Computed properties of HfAu5Zn4 (P4/mmm)

The starting structure is a calculated one from the Alexandria database (agm003644965).

We optimised the atoms and lattice with plane-wave r2SCAN in VASP, keeping the symmetry. For comparison we relaxed it with PBEsol (VASP) and the machine-learned potential MACE-MPA-0.

Computing times, on virtual CPUs of a shared AMD EPYC server
Method | k-points | One run
r2SCAN (VASP) | 11×11×2 | not given
r2SCAN (GPAW) | 11×11×2 | 6.8 min on 8 CPUs
PBEsol (VASP) | 11×11×2 | not given
TM (VASP) | 11×11×2 | not given
MACE-MPA-0 | n/a | under 1 s on 1 CPU
One run is the wall time to compute the 10-atom cell from scratch, at fixed geometry with those k-points, plus any analysis of its bands, orbitals and charges, which differs between methods.

The density of states is a broadened average over interpolated bands, and can be 20% or more from the value at the Fermi level itself. The k-mesh alone can make changes of about 3% in the density of states, so its trend here is hardly resolved.

The crystal is tetragonal (P4/mmm). Its primitive cell in extended XYZ format, in Å:
10
Lattice="-3.1453 0 0 0 -3.1453 0 0 0 16.5108" pbc="T T T"
Zn 0 0 3.491
Zn 0 0 13.02
Zn 0 0 6.666
Zn 0 0 9.845
Hf 0 0 0
Au -1.573 -1.573 8.255
Au -1.573 -1.573 1.874
Au -1.573 -1.573 14.637
Au -1.573 -1.573 5.077
Au -1.573 -1.573 11.434

Property | r2SCAN | PBEsol | MACE-MPA-0
Formation energy (eV/atom) | −0.294 | −0.298 | −0.279
Volume per atom (Å³) | 16.33 | 15.98 | 16.85
Bulk modulus (GPa) | n/a | n/a | 119
Density of states at E_F (states/eV per atom) | 0.37 | 0.38 | n/a

It has no band gap in r2SCAN.

At 0 K, MACE-MPA-0 finds no imaginary vibration in a supercell of 40 atoms.